Fe6CoPtNi2 (P4mm)

This crystal was built from Fe6CoPdNi2 (P4mm; itself made from Fe3Ni2 by substitution) by replacing Pd by Pt.

VASP relaxed the cell in PBEsol, with PBE PAW potentials (Fe, Co, Ni, Pt), a 500 eV cutoff, Gaussian smearing of 0.1 eV. That geometry also served for rSCAN (VASP). A copy was also relaxed with the machine-learned potential MACE-MPA-0.

Computing times, on virtual CPUs of a shared Intel Xeon server
Method | k-points | One run
PBEsol (VASP) | 11×11×2 | 2.9 min on 8 CPUs
rSCAN (VASP) | 11×11×2 | 10 min on 8 CPUs
MACE-MPA-0 | n/a | under 1 s on 1 CPU
One run is the wall time to compute the 10-atom cell from scratch, at fixed geometry with those k-points, plus any analysis of its bands, orbitals and charges, which differs between methods.

The spins were started parallel, and another order may lie lower.

Property | PBEsol | MACE-MPA-0 | rSCAN
Formation energy (eV/atom) | −0.007 | −0.028 | n/a
Spin moment per atom (μB) | 1.91 | n/a | 2.06
Volume per atom (Å³) | 11.51 | 12.24 | n/a
Bulk modulus (GPa) | n/a | 184 | n/a

It has no band gap in PBEsol, and the states at the Fermi level are mainly Fe d. The force field EAM has no result, as it relaxes the crystal to another structure.

At 0 K, MACE-MPA-0 finds no imaginary vibration in a supercell of 40 atoms.

The crystal is tetragonal (P4mm). Its primitive cell in JSON:
{"lattice_angstrom": [[2.6655, 0.0, 0.0], [0.0, 0.0, -2.6655], [0.0, 16.1962, 0.0]], "species": ["Fe", "Fe", "Fe", "Fe", "Fe", "Fe", "Co", "Ni", "Ni", "Pt"], "fractional": [[0.0, 0.0, 0.9129], [0.0, 0.0, 0.1005], [0.0, 0.0, 0.2858], [0.0, 0.0, 0.485], [0.0, 0.0, 0.7154], [0.5, 0.5, 0.0068], [0.5, 0.5, 0.1922], [0.5, 0.5, 0.3836], [0.5, 0.5, 0.8176], [0.5, 0.5, 0.6001]]}